Relaxed structures: Ag2Al2SeS3

In Ag2Al2SeS3, every Ag atom was replaced by Na or Au. Each began in the structure of Ag2Al2SeS3, and the atoms and the lattice relaxed within its symmetry.

Ag2Al2SeS3 (C2), relaxed in HSEsol (VASP):
{"group": "C2", "cell": {"a": 11.894, "b": 5.68, "c": 5.758, "beta": 118.16}, "sites": [["Ag", "4c", 0.1327, 0.9829, 0.8702], ["Al", "4c", 0.1272, 0.5001, 0.3825], ["S", "2b", 0, 0.705, 0.5], ["S", "4c", 0.2493, 0.749, 0.2939], ["Se", "2a", 0, 0.2758, 0]]}

Ag2Al2SeS3 (C2), relaxed in PBEsol+D3 (SIESTA):
{"group": "C2", "cell": {"a": 11.846, "b": 5.647, "c": 5.747, "beta": 118.77}, "sites": [["Ag", "4c", 0.1353, 0.9869, 0.856], ["Al", "4c", 0.1265, 0.4971, 0.379], ["S", "2b", 0, 0.7041, 0.5], ["S", "4c", 0.2434, 0.7564, 0.283], ["Se", "2a", 0, 0.2598, 0]]}

Na2Al2SeS3 (C2), relaxed in PBEsol (VASP):
{"group": "C2", "cell": {"a": 10.943, "b": 6.348, "c": 6.433, "beta": 124.42}, "sites": [["Al", "4c", 0.1284, 0.7497, 0.8842], ["Na", "4c", 0.1374, 0.2315, 0.3789], ["S", "2a", 0, 0.9337, 0], ["S", "4c", 0.2499, 0.4988, 0.1818], ["Se", "2b", 0, 0.5528, 0.5]]}

Na2Al2SeS3 (C2), relaxed in HSE06 (VASP):
{"group": "C2", "cell": {"a": 11.2, "b": 6.292, "c": 6.379, "beta": 123.17}, "sites": [["Al", "4c", 0.1282, 0.4994, 0.384], ["Na", "4c", 0.1353, 0.9816, 0.8774], ["S", "2b", 0, 0.6804, 0.5], ["S", "4c", 0.2497, 0.2484, 0.6789], ["Se", "2a", 0, 0.3056, 0]]}

Na2Al2SeS3 (C2), relaxed in PBEsol+D3 (SIESTA):
{"group": "C2", "cell": {"a": 10.457, "b": 6.454, "c": 6.53, "beta": 127.26}, "sites": [["Al", "4c", 0.1292, 0.4988, 0.3854], ["Na", "4c", 0.1347, 0.9833, 0.8776], ["S", "2b", 0, 0.6868, 0.5], ["S", "4c", 0.2496, 0.7475, 0.3125], ["Se", "2a", 0, 0.2988, 0]]}

Au2Al2SeS3 (C2), relaxed in HSEsol (VASP):
{"group": "C2", "cell": {"a": 11.869, "b": 5.665, "c": 5.647, "beta": 118.17}, "sites": [["Al", "4c", 0.1321, 0.7357, 0.8734], ["Au", "4c", 0.1192, 0.2578, 0.2651], ["S", "2a", 0, 0.9258, 0], ["S", "4c", 0.2327, 0.02, 0.7662], ["Se", "2b", 0, 0.4935, 0.5]]}

Au2Al2SeS3 (C2), relaxed in PBEsol+D3 (SIESTA):
{"group": "C2", "cell": {"a": 11.218, "b": 5.788, "c": 5.63, "beta": 118.87}, "sites": [["Al", "4c", 0.1395, 0.7332, 0.8589], ["Au", "4c", 0.1342, 0.2454, 0.245], ["S", "2a", 0, 0.9149, 0], ["S", "4c", 0.2207, 0.0482, 0.7418], ["Se", "2b", 0, 0.4779, 0.5]]}

Au2Al2SeS3 (C2), held on the lattice of Ag2Al2SeS3, relaxed in r2SCAN (VASP):
{"group": "C2", "cell": {"a": 11.919, "b": 5.741, "c": 5.841, "beta": 118.5}, "sites": [["Al", "4c", 0.132, 0.4871, 0.3614], ["Au", "4c", 0.1295, 0.9931, 0.7217], ["S", "2b", 0, 0.6681, 0.5], ["S", "4c", 0.2315, 0.7835, 0.2704], ["Se", "2a", 0, 0.2495, 0]]}

Au2Al2SeS3 (C2), held on the lattice of Ag2Al2SeS3, relaxed in PBEsol+D3 (SIESTA):
{"group": "C2", "cell": {"a": 11.845, "b": 5.648, "c": 5.747, "beta": 118.77}, "sites": [["Al", "4c", 0.134, 0.4836, 0.3635], ["Au", "4c", 0.1288, 0.0015, 0.7486], ["S", "2b", 0, 0.6674, 0.5], ["S", "4c", 0.2255, 0.7892, 0.2536], ["Se", "2a", 0, 0.229, 0]]}
